Computed properties of NiRhF6 (P-31c)

NiRhF6 was built from CuRhF6 (P-31c) by replacing Cu by Ni.

Method
The geometry is from r2SCAN (VASP, 520 eV cutoff) under symmetry constraints. Single-point runs followed with the hybrid HSE06 (VASP). Values from PBEsol (VASP) and the machine-learned potential MACE-MPA-0 follow a separate relaxation.

Computing times, on virtual CPUs of a shared Intel Xeon server
Method | k-points | One run
r2SCAN (VASP) | 8×8×4 | 4.9 min on 16 CPUs
PBEsol (VASP) | 8×8×4 | 3.1 min on 12 CPUs
HSE06 (VASP) | 5×5×2 | 52 min on 16 CPUs
MACE-MPA-0 | n/a | under 1 s on 1 CPU
One run is the wall time to compute the 16-atom cell from scratch, at fixed geometry with those k-points, plus any analysis of its bands, orbitals and charges, which differs between methods.

The density of states is a broadened average over interpolated bands, and can be 20% or more from the value at the Fermi level itself. Bulk NiRhF6 was computed with parallel spins. At its relaxed geometry under PBEsol, one antiparallel start ends within 15 meV per magnetic atom, so the true order is left open.

Structure
Trigonal, P-31c (No. 163), with a = 4.817 Å, c = 9.088 Å
F 12i (0.0054, 0.3277, 0.125)
Ni 2c (1/3, 2/3, 1/4)
Rh 2b (0, 0, 0)

Stability
At 0 K, MACE-MPA-0 finds no imaginary vibration in a supercell of 64 atoms.

Properties
Property | Method and value
Band gap (eV) | r2SCAN gives 0.27, HSE06 gives 1.97, PBEsol gives 0.00
Formation energy (eV/atom) | r2SCAN gives −1.929, PBEsol gives −1.581
Spin moment per atom (μB) | r2SCAN gives 0.37, HSE06 gives 0.37, PBEsol gives 0.37
Volume per atom (Å³) | r2SCAN gives 11.41, PBEsol gives 11.30, MACE-MPA-0 gives 12.26
Bulk modulus (GPa) | MACE-MPA-0 gives 41
Density of states within 0.4 eV of E_F (states/eV per atom) | PBEsol gives 0.75

The r2SCAN gap is so narrow that the bands may be crossed or inverted. PBEsol+DMFT in the program w2dynamics has no result, as its self-consistent loop didn't settle.